Monoclinic PdAuBi4 from first principles

The starting structure is a calculated one from the Alexandria database (agm003736461).

Method
The geometry is from r2SCAN (our DFT code, 500 eV cutoff) under symmetry constraints. Values from PBEsol (our DFT code) and the machine-learned potential PET-OMat-S follow a separate relaxation.

Computing times, on virtual CPUs of a shared AMD EPYC server
Method | k-points | One run
r2SCAN (our DFT code) | 5×5×5 | 1.9 min on 2 CPUs
r2SCAN (VASP) | 5×5×5 | not given
PBEsol (our DFT code) | 5×5×5 | 87 s on 1 CPU
OFR2 (VASP) | 5×5×5 | not given
r2SCAN+SOC (our DFT code) | 5×5×5 | 96 s on 4 CPUs
HSE06 (our DFT code) | 5×5×5 | 87 s on 8 CPUs
PET-OMat-S | n/a | under 1 s on 1 CPU
One run is the wall time to compute the 12-atom cell from scratch, at fixed geometry with those k-points, plus any analysis of its bands, orbitals and charges, which differs between methods.

The density of states is a broadened average over interpolated bands, and can be 20% or more from the value at the Fermi level itself.

Structure
The crystal is monoclinic (P21/c). Its primitive cell in POSCAR format:
PdAuBi4
1.0
6.8755 0 0.0026
0 6.8692 0
-0.0094 0 6.8735
Pd Au Bi
2 2 8
Direct
0 0 0
0 0.5 0.5
0.5 0 0.5
0.5 0.5 0
0.1214 0.1332 0.634
0.8786 0.8668 0.366
0.8786 0.6332 0.866
0.1214 0.3668 0.134
0.3634 0.6251 0.6245
0.6366 0.3749 0.3755
0.6366 0.1251 0.8755
0.3634 0.8749 0.1245

Properties
Property | r2SCAN | PBEsol | PET-OMat-S
Formation energy (eV/atom) | −0.096 | −0.126 | −0.110
Volume per atom (Å³) | 27.05 | 26.32 | 27.66
Bulk modulus (GPa) | n/a | 79 | 67
Density of states within 0.4 eV of E_F (states/eV per atom) | 0.45 | 0.46 | n/a
Highest phonon at Γ (cm⁻¹) | n/a | 162 | 151

It has no band gap in r2SCAN. It has none in HSE06 either.

Stability
At 0 K, PBEsol finds no imaginary vibration at the zone centre.